Relaxed structures: MgZnO2

In MgZnO2, one Zn atom in 9 was replaced by Mn, Ni or Ga. All runs used one cell of 36 atoms, in which the atoms and the lattice relaxed.

Mn substituting for Zn in MgZnO2 (P3m1), 1 in 9, spin-polarized, relaxed in PBE (VASP):
{"group": "R3m", "cell": {"a": 9.912, "c": 15.661}, "sites": [["Mg", "9b", 0.2218, 0.4435, 0.2749], ["Mg", "9b", 0.2221, 0.4441, 0.6102], ["Mg", "9b", 0.2222, 0.4444, 0.9426], ["Mn", "3a", 0, 0, 0.7774], ["O", "3a", 0, 0, 0.2402], ["O", "3a", 0, 0, 0.5736], ["O", "3a", 0, 0, 0.9087], ["O", "9b", 0.22, 0.4401, 0.4026], ["O", "9b", 0.2221, 0.4442, 0.738], ["O", "9b", 0.2222, 0.1111, 0.4041], ["O", "18c", 0, 0.3328, 0.9066], ["Zn", "3a", 0, 0, 0.1117], ["Zn", "3a", 0, 0, 0.4446], ["Zn", "18c", 0.0005, 0.3336, 0.1116]]}

Ni substituting for Zn in MgZnO2 (P3m1), 1 in 9, spin-polarized, relaxed in PBE (VASP):
{"group": "R3m", "cell": {"a": 9.911, "c": 15.55}, "sites": [["Mg", "9b", 0.2218, 0.1109, 0.2762], ["Mg", "9b", 0.222, 0.111, 0.9405], ["Mg", "9b", 0.222, 0.444, 0.2765], ["Ni", "3a", 0, 0, 0.7762], ["O", "3a", 0, 0, 0.2401], ["O", "3a", 0, 0, 0.5752], ["O", "3a", 0, 0, 0.9036], ["O", "9b", 0.2217, 0.1108, 0.0696], ["O", "9b", 0.2218, 0.4437, 0.4057], ["O", "9b", 0.2219, 0.1109, 0.4048], ["O", "18c", 0.0002, 0.3328, 0.2405], ["Zn", "3a", 0, 0, 0.111], ["Zn", "3a", 0, 0, 0.4456], ["Zn", "18c", 0.001, 0.3342, 0.7779]]}

Ga substituting for Zn in MgZnO2 (P3m1), 1 in 9, relaxed in PBE (VASP):
{"group": "R3m", "cell": {"a": 9.919, "c": 15.683}, "sites": [["Ga", "3a", 0, 0, 0.1101], ["Mg", "9b", 0.2213, 0.4426, 0.9423], ["Mg", "9b", 0.2216, 0.1108, 0.6099], ["Mg", "9b", 0.2221, 0.4443, 0.6084], ["O", "3a", 0, 0, 0.2325], ["O", "3a", 0, 0, 0.5737], ["O", "3a", 0, 0, 0.9079], ["O", "9b", 0.2114, 0.1057, 0.0723], ["O", "9b", 0.2213, 0.1106, 0.4027], ["O", "9b", 0.2221, 0.111, 0.7377], ["O", "18c", 0.0004, 0.3335, 0.2403], ["Zn", "3a", 0, 0, 0.4458], ["Zn", "3a", 0, 0, 0.7789], ["Zn", "18c", 0.001, 0.3311, 0.4452]]}
